Monoclinic Sr2Pb4Sb3As from first principles

This crystal was derived from SrSn2Sb2 (R-3m) by replacing 25% of the Sb by As in an ordered pattern, then replacing Sn by Pb.

The geometry is from PBEsol (our DFT code, 420 eV cutoff) under symmetry constraints. Values from the hybrid HSE06 (our DFT code), the machine-learned potential PET-OMAD-S and r2SCAN (our DFT code) follow a separate relaxation.

Computing times, on virtual CPUs of a shared AMD EPYC server
Method | k-points | One run
PBEsol (our DFT code) | 6×3×6 | 94 s on 1 CPU
r2SCAN (our DFT code) | 6×3×6 | 89 s on 1 CPU
N12-SX (VASP) | 3×2×3 | not given
HSE06 (our DFT code) | 4×2×4 | 1.8 min on 2 CPUs
PET-OMAD-S | n/a | under 1 s on 1 CPU
One run is the wall time to compute the 10-atom cell from scratch, at fixed geometry with those k-points, plus any analysis of its bands, orbitals and charges, which differs between methods. Semilocal runs correct the energies, forces and stresses of HSE06 (our DFT code) for a coarse k-mesh, and a single run's time leaves them out.

Spin-orbit coupling is left out of the properties listed below, though the crystal holds Pb and Sb. The HSE06 k-mesh is coarse, which can put its gap about 0.1 eV off.

Monoclinic, Cm (No. 8), with a = 18.900 Å, b = 4.495 Å, c = 7.767 Å, β = 97.9°
Sr 2a (0.0055, 0, 0.008), 2a (0.5042, 0, 0.494)
Pb 2a (0.3144, 0, 0.101), 2a (0.8112, 0, 0.607), 2a (0.1802, 0, 0.375), 2a (0.6841, 0, 0.915)
As 2a (0.6025, 0, 0.201)
Sb 2a (0.1096, 0, 0.703), 2a (0.8932, 0, 0.300), 2a (0.3951, 0, 0.795)

Band gap (eV): PBEsol gives 0.11, HSE06 gives 0.39, r2SCAN gives 0.31
Formation energy (eV/atom): PBEsol gives −0.444, HSE06 gives −0.530, PET-OMAD-S gives −0.447, r2SCAN gives −0.601
Volume per atom (Å³): PBEsol gives 32.68, HSE06 gives 34.22, PET-OMAD-S gives 32.77, r2SCAN gives 34.34
Bulk modulus (GPa): PBEsol gives 34, PET-OMAD-S gives 33, r2SCAN gives 29
Harmonic-mean hole mass (m_e): r2SCAN gives 0.44
Shear modulus (GPa): PBEsol gives 20, PET-OMAD-S gives 16, r2SCAN gives 18
Debye temperature from elasticity (K): PBEsol gives 170, PET-OMAD-S gives 155, r2SCAN gives 163

At 0 K, PBEsol finds no imaginary vibration at the zone centre.